Relaxed structures: TaNb5C3

One point defect at a time was put into TaNb5C3: Nb vacancy (site 2 of 3); Nb vacancy (site 3 of 3); Ta vacancy. The perfect cell has 36 atoms. Its lattice was held, and the atoms relaxed.

TaNb5C3 (R3), relaxed in PBEsol:
{"group": "R3", "cell": {"a": 5.383, "c": 14.83}, "sites": [["C", "9b", 0.0014, 0.3347, 0.3332], ["Nb", "3a", 0, 0, 0.2499], ["Nb", "3a", 0, 0, 0.9168], ["Nb", "9b", 0.0012, 0.6674, 0.0836], ["Ta", "3a", 0, 0, 0.583]]}

A neutral Nb vacancy (site 2 of 3) in TaNb5C3 (R3), 36-atom cell, relaxed in r2SCAN:
{"group": "R3", "cell": {"a": 10.842, "c": 14.924}, "sites": [["C", "9b", 0.0002, 0.828, 0.6649], ["C", "9b", 0.0009, 0.835, 0.3341], ["C", "9b", 0.001, 0.3368, 0.334], ["C", "9b", 0.1662, 0.6677, 0.6676], ["Nb", "3a", 0, 0, 0.0841], ["Nb", "9b", 0.0001, 0.4995, 0.7504], ["Nb", "9b", 0.0012, 0.1689, 0.2498], ["Nb", "9b", 0.0042, 0.6703, 0.9142], ["Nb", "9b", 0.1605, 0.0002, 0.5864], ["Nb", "9b", 0.1652, 0.4978, 0.5836], ["Nb", "9b", 0.1677, 0.8298, 0.4162], ["Ta", "3a", 0, 0, 0.4165], ["Ta", "9b", 0.0039, 0.5044, 0.4153]]}

A neutral Nb vacancy (site 2 of 3) in TaNb5C3 (R3), 36-atom cell, relaxed in PBEsol:
{"group": "R3", "cell": {"a": 10.766, "c": 14.83}, "sites": [["C", "9b", 0.0009, 0.8347, 0.334], ["C", "9b", 0.001, 0.3367, 0.334], ["C", "9b", 0.1625, 0.6668, 0.3323], ["C", "9b", 0.1661, 0.6674, 0.6671], ["Nb", "3a", 0, 0, 0.0833], ["Nb", "9b", 0, 0.4994, 0.7502], ["Nb", "9b", 0.0011, 0.1689, 0.25], ["Nb", "9b", 0.004, 0.6699, 0.9145], ["Nb", "9b", 0.1608, 0, 0.5862], ["Nb", "9b", 0.1651, 0.4977, 0.5836], ["Nb", "9b", 0.1677, 0.8304, 0.4161], ["Ta", "3a", 0, 0, 0.4167], ["Ta", "9b", 0.0035, 0.5046, 0.4154]]}

A neutral Nb vacancy (site 3 of 3) in TaNb5C3 (R3), 36-atom cell, relaxed in r2SCAN:
{"group": "R3", "cell": {"a": 10.842, "c": 14.924}, "sites": [["C", "9b", 0.0006, 0.3313, 0.0008], ["C", "9b", 0.0016, 0.834, 0.6672], ["C", "9b", 0.1622, 0.6684, 0.6649], ["C", "9b", 0.1666, 0.1661, 0.3345], ["Nb", "3a", 0, 0, 0.7501], ["Nb", "9b", 0.0001, 0.4996, 0.0836], ["Nb", "9b", 0.001, 0.1614, 0.9197], ["Nb", "9b", 0.001, 0.6638, 0.9142], ["Nb", "9b", 0.0012, 0.1676, 0.5829], ["Nb", "9b", 0.005, 0.5049, 0.7491], ["Nb", "9b", 0.1645, 0.4961, 0.917], ["Ta", "3a", 0, 0, 0.4172], ["Ta", "9b", 0.1673, 0.8303, 0.7493]]}

A neutral Nb vacancy (site 3 of 3) in TaNb5C3 (R3), 36-atom cell, relaxed in PBEsol:
{"group": "R3", "cell": {"a": 10.766, "c": 14.83}, "sites": [["C", "9b", 0.0008, 0.3315, 0.0007], ["C", "9b", 0.0014, 0.834, 0.6671], ["C", "9b", 0.1633, 0.6682, 0.6656], ["C", "9b", 0.1667, 0.1664, 0.334], ["Nb", "3a", 0, 0, 0.7498], ["Nb", "9b", 0.0006, 0.6638, 0.9145], ["Nb", "9b", 0.001, 0.1677, 0.5832], ["Nb", "9b", 0.001, 0.1618, 0.9195], ["Nb", "9b", 0.0044, 0.505, 0.7489], ["Nb", "9b", 0.1648, 0.4964, 0.9171], ["Nb", "9b", 0.1662, 0.3334, 0.4166], ["Ta", "3a", 0, 0, 0.417], ["Ta", "9b", 0.1671, 0.8307, 0.7495]]}

A neutral Ta vacancy in TaNb5C3 (R3), 36-atom cell, relaxed in r2SCAN:
{"group": "R3", "cell": {"a": 10.842, "c": 14.924}, "sites": [["C", "9b", 0.0002, 0.3352, 0.0007], ["C", "9b", 0.0006, 0.8326, 0.668], ["C", "9b", 0.1619, 0.6674, 0.9977], ["C", "9b", 0.1667, 0.6667, 0.6673], ["Nb", "3a", 0, 0, 0.0832], ["Nb", "3a", 0, 0, 0.7513], ["Nb", "9b", 0.0022, 0.1688, 0.9164], ["Nb", "9b", 0.0035, 0.6697, 0.5806], ["Nb", "9b", 0.0044, 0.5049, 0.0819], ["Nb", "9b", 0.1616, 0.0001, 0.253], ["Nb", "9b", 0.1668, 0.4981, 0.2507], ["Nb", "9b", 0.167, 0.8296, 0.0828], ["Ta", "9b", 0.1661, 0.3334, 0.7503]]}

A neutral Ta vacancy in TaNb5C3 (R3), 36-atom cell, relaxed in PBEsol:
{"group": "R3", "cell": {"a": 10.766, "c": 14.83}, "sites": [["C", "9b", 0.0001, 0.8334, 0.0006], ["C", "9b", 0.0004, 0.3354, 0.0007], ["C", "9b", 0.0006, 0.8326, 0.6674], ["C", "9b", 0.1632, 0.6675, 0.9984], ["Nb", "3a", 0, 0, 0.0831], ["Nb", "3a", 0, 0, 0.7505], ["Nb", "9b", 0.0001, 0.1618, 0.2528], ["Nb", "9b", 0.0019, 0.1688, 0.9167], ["Nb", "9b", 0.0034, 0.6693, 0.581], ["Nb", "9b", 0.0039, 0.5051, 0.0818], ["Nb", "9b", 0.1664, 0.4978, 0.2506], ["Nb", "9b", 0.1671, 0.8301, 0.0827], ["Ta", "9b", 0.1661, 0.3335, 0.7504]]}
